MgZn5CdSe7 (Cm)

MgZn5CdSe7 was derived from MgZn6O7 (Imm2; itself made from ZnO by substitution) by replacing 16.7% of the Zn by Cd in an ordered pattern, then replacing O by Se.

Method
Structure relaxed by HSE06 in our DFT code. Also run on that structure: G0W0@r2SCAN (VASP).

Computing times, on virtual CPUs of a shared AMD EPYC server
Method | k-points | One run
HSE06 (our DFT code) | 4×3×4 | 2.2 min on 4 CPUs
r2SCAN (our DFT code) | 6×4×6 | 3.1 min on 2 CPUs
LMBJ (VASP) | 6×4×6 | not given
r2SCAN+rVV10 (our DFT code) | 6×4×6 | 94 s on 2 CPUs
G0W0@r2SCAN (VASP) | 3×2×3 | not given
evGW0@r2SCAN (VASP) | 2×2×2 | not given
One run is the wall time to compute the 14-atom cell from scratch, at fixed geometry with those k-points, plus any analysis of its bands, orbitals and charges, which differs between methods. Semilocal runs correct the energies, forces and stresses of HSE06 (our DFT code) for a coarse k-mesh, and a single run's time leaves them out.

The G0W0@r2SCAN gap is rough, as its basis and k-mesh aren't fully converged. The HSE06 k-mesh is coarse, which can put its gap about 0.1 eV off.

Properties
Band gap (eV): HSE06 gives 2.28, G0W0@r2SCAN gives 2.50
Formation energy (eV/atom): HSE06 gives −0.927
Volume per atom (Å³): HSE06 gives 24.36

In HSE06 the gap is direct. The self-consistent evGW0@r2SCAN in the program VASP gives a band gap of 2.54 eV. Rev-vdW-DF2 in the program VASP disagrees on the band gap, giving 1.10 eV. PBEsol in our DFT code disagrees on the band gap, giving 1.20 eV. The hybrid DD-r2SCANH in the program VASP has no result, as it needs a permittivity, and no sound one was reached.

Stability
At 0 K, HSE06 finds no imaginary vibration at the zone centre.

Structure
Monoclinic, Cm (No. 8), with a = 29.405 Å, b = 4.092 Å, c = 5.782 Å, β = 101.3°
Se 2a (0.4947, 0, 0.732), 2a (0.0743, 0, 0.291), 2a (0.6490, 0, 0.908), 2a (0.2165, 0, 0.474), 2a (0.7862, 0, 0.043), 2a (0.3551, 0, 0.612), 2a (0.9241, 0, 0.182)
Mg 2a (0.9968, 0, 0.995)
Cd 2a (0.5734, 0, 0.575)
Zn 2a (0.1479, 0, 0.149), 2a (0.7172, 0, 0.719), 2a (0.2858, 0, 0.289), 2a (0.8553, 0, 0.858), 2a (0.4237, 0, 0.424)